Relaxed structures: Ge2Si5

One point defect at a time was put into Ge2Si5: Ge vacancy (site 1 of 2); Ge interstitial. The perfect cell has 70 atoms. Its lattice was held, and the atoms relaxed.

Ge2Si5 (I-4m2), relaxed in r2SCAN:
{"group": "I-4m2", "cell": {"a": 3.895, "c": 38.462}, "sites": [["Ge", "4e", 0, 0, 0.3589], ["Ge", "4f", 0, 0.5, 0.1789], ["Si", "2b", 0, 0, 0.5], ["Si", "2d", 0, 0.5, 0.75], ["Si", "4e", 0, 0, 0.0701], ["Si", "4e", 0, 0, 0.215], ["Si", "4f", 0, 0.5, 0.035], ["Si", "4f", 0, 0.5, 0.605]]}

A neutral Ge vacancy (site 1 of 2) in Ge2Si5 (I-4m2), 70-atom cell, spin-polarized, relaxed in r2SCAN:
69
Lattice="-7.7895 3.8948 0 3.8948 7.7895 0 -5.8421 -1.9474 -19.2312" pbc="T T T"
Si -7.801 0 -19.225
Si -7.79 3.895 -19.22
Si -7.778 7.79 -19.225
Si -5.843 0 -17.889
Si -9.74 3.896 -17.883
Si -5.839 3.893 -17.883
Si -9.736 7.79 -17.889
Si -5.842 7.79 -17.871
Si -9.738 1.948 -16.53
Si -5.843 1.946 -16.538
Si -9.736 5.844 -16.538
Si -5.841 5.841 -16.53
Si -1.947 5.842 -16.534
Si -7.791 1.943 -15.191
Si -3.895 1.947 -15.204
Si -7.788 5.847 -15.191
Si -3.895 5.842 -15.185
Si -7.79 9.737 -15.185
Ge -3.897 0.012 -13.809
Ge -7.79 3.895 -13.813
Ge -3.893 3.883 -13.809
Ge -7.788 7.79 -13.79
Ge -3.896 7.789 -13.79
Ge -9.735 3.929 -12.364
Ge -5.844 3.861 -12.364
Ge -5.831 -0.001 -12.339
Ge -1.959 3.895 -12.339
Ge -5.842 7.79 -12.329
Si -5.841 5.794 -10.986
Si -1.947 5.842 -10.953
Si -5.843 9.785 -10.986
Si -5.839 1.931 -10.933
Si -1.951 1.963 -10.933
Si -7.814 1.949 -9.617
Si -3.895 1.947 -9.568
Si -7.765 5.84 -9.617
Si -3.91 5.849 -9.625
Si 0.016 5.835 -9.625
Si -3.986 -0.031 -8.251
Si -7.79 3.895 -8.259
Si -3.803 3.926 -8.251
Si -7.411 7.786 -8.313
Si -4.274 7.794 -8.313
Ge -1.984 -0.22 -6.856
Ge -1.722 3.859 -6.917
Ge -5.805 4.114 -6.856
Ge -2.172 7.826 -6.917
Ge -1.917 1.855 -5.448
Ge -5.873 2.04 -5.448
Ge -1.947 5.842 -5.444
Ge -5.838 6.247 -5.407
Ge -5.846 9.332 -5.407
Si -3.895 1.947 -4.082
Si -0.001 5.817 -4.036
Si -7.78 5.859 -4.026
Si -3.894 5.867 -4.036
Si -3.904 9.72 -4.026
Si -7.79 3.895 -2.7
Si -3.911 3.892 -2.721
Si -0.045 3.894 -2.667
Si -3.85 7.79 -2.667
Si 0.016 7.793 -2.721
Si -5.842 3.884 -1.354
Si -5.842 7.79 -1.36
Si 1.948 7.8 -1.354
Si -1.979 3.898 -1.333
Si -1.915 7.787 -1.333
Si -5.842 5.842 -0.009
Si 1.948 5.842 -0.009

A neutral Ge vacancy (site 1 of 2) in Ge2Si5 (I-4m2), 70-atom cell, spin-polarized, relaxed in PBEsol:
69
Lattice="-7.7812 3.8906 0 3.8906 7.7812 0 -5.8359 -1.9453 -19.19" pbc="T T T"
Si -5.837 -0.001 -17.856
Si -9.73 3.89 -17.853
Si -5.833 3.891 -17.853
Si -9.726 7.782 -17.856
Si -5.836 7.781 -17.841
Si -9.728 1.945 -16.499
Si -5.837 1.945 -16.509
Si -9.725 5.836 -16.509
Si -5.834 5.836 -16.499
Si -1.945 5.836 -16.5
Si -7.782 1.937 -15.161
Si -3.891 1.945 -15.175
Si -7.781 5.844 -15.161
Si -3.892 5.835 -15.151
Si -7.78 9.728 -15.151
Ge -3.891 0.015 -13.772
Ge -7.781 3.891 -13.785
Ge -3.891 3.875 -13.772
Ge -7.782 7.784 -13.752
Ge -3.89 7.779 -13.752
Ge -5.82 -0.006 -12.295
Ge -5.844 3.848 -12.326
Ge -9.718 3.933 -12.326
Ge -1.961 3.896 -12.295
Ge -5.836 7.781 -12.289
Si -5.833 5.784 -10.95
Si -5.839 9.779 -10.95
Si -5.841 1.923 -10.885
Si -1.94 1.968 -10.885
Si -1.945 5.836 -10.895
Si -7.82 1.932 -9.569
Si -7.742 5.85 -9.569
Si 0.025 5.817 -9.575
Si -3.916 5.855 -9.575
Si -3.891 1.945 -9.536
Si -3.998 -0.029 -8.221
Si -7.781 3.891 -8.236
Si -3.784 3.92 -8.221
Si -7.302 7.779 -8.24
Si -4.37 7.784 -8.24
Ge -1.682 3.856 -6.907
Ge -2.208 7.816 -6.907
Ge -1.988 -0.211 -6.834
Ge -5.793 4.102 -6.834
Ge -5.828 6.281 -5.47
Ge -5.844 9.282 -5.47
Ge -1.905 1.86 -5.436
Ge -5.876 2.031 -5.436
Ge -1.945 5.836 -5.432
Si -3.891 1.945 -4.08
Si 0.02 5.814 -4.049
Si -7.744 5.852 -4.037
Si -3.911 5.858 -4.049
Si -3.927 9.71 -4.037
Si -7.781 3.891 -2.71
Si -3.911 3.89 -2.725
Si -0.038 3.892 -2.68
Si -3.853 7.78 -2.68
Si 0.021 7.782 -2.725
Si -5.839 3.876 -1.36
Si -5.836 7.781 -1.367
Si 1.949 7.796 -1.36
Si -1.975 3.895 -1.347
Si -1.915 7.777 -1.347
Si -1.956 1.949 -0.003
Si -5.838 5.834 -0.018
Si -1.945 5.836 -0.002
Si 1.948 5.838 -0.018
Si -1.935 9.723 -0.003

A neutral Ge interstitial in Ge2Si5 (I-4m2), 70-atom cell, relaxed in r2SCAN:
71
Lattice="-7.7895 3.8948 0 3.8948 7.7895 0 -5.8421 -1.9474 -19.2312" pbc="T T T"
Si -7.817 -0.004 -19.212
Si -11.71 3.897 -19.212
Si -7.813 3.893 -19.208
Si -3.923 3.894 -19.208
Si -7.82 7.793 -19.209
Si -5.868 0.001 -17.878
Si -9.762 3.896 -17.875
Si -5.868 3.89 -17.869
Si -9.765 7.796 -17.871
Si -5.871 7.787 -17.876
Si -9.763 1.946 -16.537
Si -5.876 1.941 -16.531
Si -9.763 5.845 -16.538
Si -5.867 5.841 -16.535
Si -1.967 5.85 -16.532
Si -7.822 1.948 -15.199
Si -3.926 1.945 -15.214
Si -7.816 5.841 -15.211
Si -3.913 5.85 -15.211
Si -7.809 9.733 -15.201
Ge -3.884 0.003 -13.821
Ge -7.837 3.897 -13.824
Ge -3.915 3.897 -13.848
Ge -7.794 7.784 -13.822
Ge -3.953 7.789 -13.81
Ge -5.858 0 -12.405
Ge -1.969 3.837 -12.406
Ge -5.867 3.955 -12.416
Ge -9.757 3.901 -12.336
Ge -5.877 7.784 -12.332
Si -5.881 2.037 -10.971
Si -1.969 5.762 -10.968
Si -5.876 9.74 -10.96
Si -1.954 1.946 -10.942
Si -5.894 5.838 -10.947
Si -1.914 7.805 -9.677
Si -7.851 2.022 -9.612
Si -3.886 1.97 -9.606
Si -7.819 5.839 -9.593
Si -3.957 5.79 -9.631
Si 0.008 5.792 -9.59
Si -3.843 -0.016 -8.233
Si -7.824 3.921 -8.24
Si -3.931 3.891 -8.244
Si -7.828 7.76 -8.242
Ge -4.014 7.8 -8.212
Ge -5.877 3.9 -6.856
Ge -1.982 3.889 -6.857
Ge -1.924 0.004 -6.783
Ge -1.941 7.79 -6.79
Ge -5.979 7.781 -6.746
Ge -5.865 1.975 -5.378
Ge -1.974 1.971 -5.369
Ge -5.879 5.811 -5.359
Ge -1.971 5.814 -5.379
Ge -5.877 9.741 -5.342
Si -3.921 1.956 -3.988
Si -7.823 5.838 -3.978
Si -3.922 5.838 -3.992
Si -0.037 5.848 -3.976
Si -3.916 9.728 -3.986
Si -7.823 3.889 -2.653
Si -3.92 3.897 -2.652
Si -0.024 3.893 -2.653
Si -3.917 7.784 -2.658
Si -0.036 7.798 -2.654
Si -5.872 3.898 -1.317
Si -1.972 3.893 -1.314
Si -5.864 7.791 -1.317
Si -1.977 7.791 -1.31
Si 1.913 7.785 -1.316

A neutral Ge interstitial in Ge2Si5 (I-4m2), 70-atom cell, relaxed in PBEsol:
71
Lattice="-7.7812 3.8906 0 3.8906 7.7812 0 -5.8359 -1.9453 -19.19" pbc="T T T"
Si -7.809 -0.003 -19.173
Si -11.695 3.893 -19.174
Si -7.804 3.889 -19.168
Si -3.919 3.889 -19.167
Si -7.812 7.786 -19.168
Si -5.861 0.001 -17.848
Si -9.751 3.891 -17.843
Si -5.861 3.884 -17.836
Si -9.756 7.789 -17.837
Si -5.864 7.779 -17.843
Si -9.753 1.944 -16.513
Si -5.869 1.937 -16.508
Si -9.753 5.839 -16.516
Si -5.859 5.834 -16.513
Si -1.964 5.846 -16.508
Si -7.813 1.945 -15.181
Si -3.921 1.94 -15.194
Si -7.807 5.835 -15.197
Si -3.909 5.847 -15.192
Si -7.801 9.725 -15.18
Ge -3.877 0.002 -13.798
Ge -7.827 3.895 -13.811
Ge -3.91 3.893 -13.834
Ge -7.786 7.774 -13.809
Ge -3.951 7.782 -13.792
Ge -5.856 0.001 -12.384
Ge -1.968 3.825 -12.388
Ge -5.859 3.958 -12.399
Ge -9.738 3.897 -12.316
Ge -5.874 7.776 -12.314
Si -5.861 2.033 -10.968
Si -1.954 5.758 -10.964
Si -1.951 1.94 -10.919
Si -5.877 5.837 -10.925
Si -5.86 9.728 -10.943
Si -7.826 2.007 -9.595
Si -3.886 1.959 -9.589
Si -7.803 5.834 -9.574
Si -3.938 5.789 -9.611
Si 0.006 5.802 -9.575
Si -1.971 7.791 -9.611
Si -3.83 -0.012 -8.196
Si -7.801 3.914 -8.227
Si -3.924 3.883 -8.232
Si -7.833 7.76 -8.233
Ge -4.045 7.788 -8.155
Ge -1.903 0.005 -6.766
Ge -5.864 3.894 -6.841
Ge -1.985 3.885 -6.84
Ge -1.938 7.782 -6.765
Ge -6.016 7.774 -6.704
Ge -5.857 1.978 -5.355
Ge -1.969 1.971 -5.351
Ge -1.969 5.804 -5.356
Ge -5.873 5.793 -5.333
Ge -5.871 9.741 -5.315
Si -0.035 1.938 -3.954
Si -3.914 1.951 -3.969
Si -3.916 5.834 -3.971
Si -0.04 5.844 -3.95
Si -3.909 9.72 -3.963
Si -7.816 3.884 -2.634
Si -3.915 3.893 -2.64
Si -0.022 3.889 -2.637
Si -3.913 7.776 -2.641
Si -0.037 7.792 -2.636
Si -5.864 3.893 -1.312
Si -1.97 3.889 -1.309
Si -5.857 7.783 -1.31
Si -1.976 7.784 -1.301
Si 1.91 7.776 -1.308
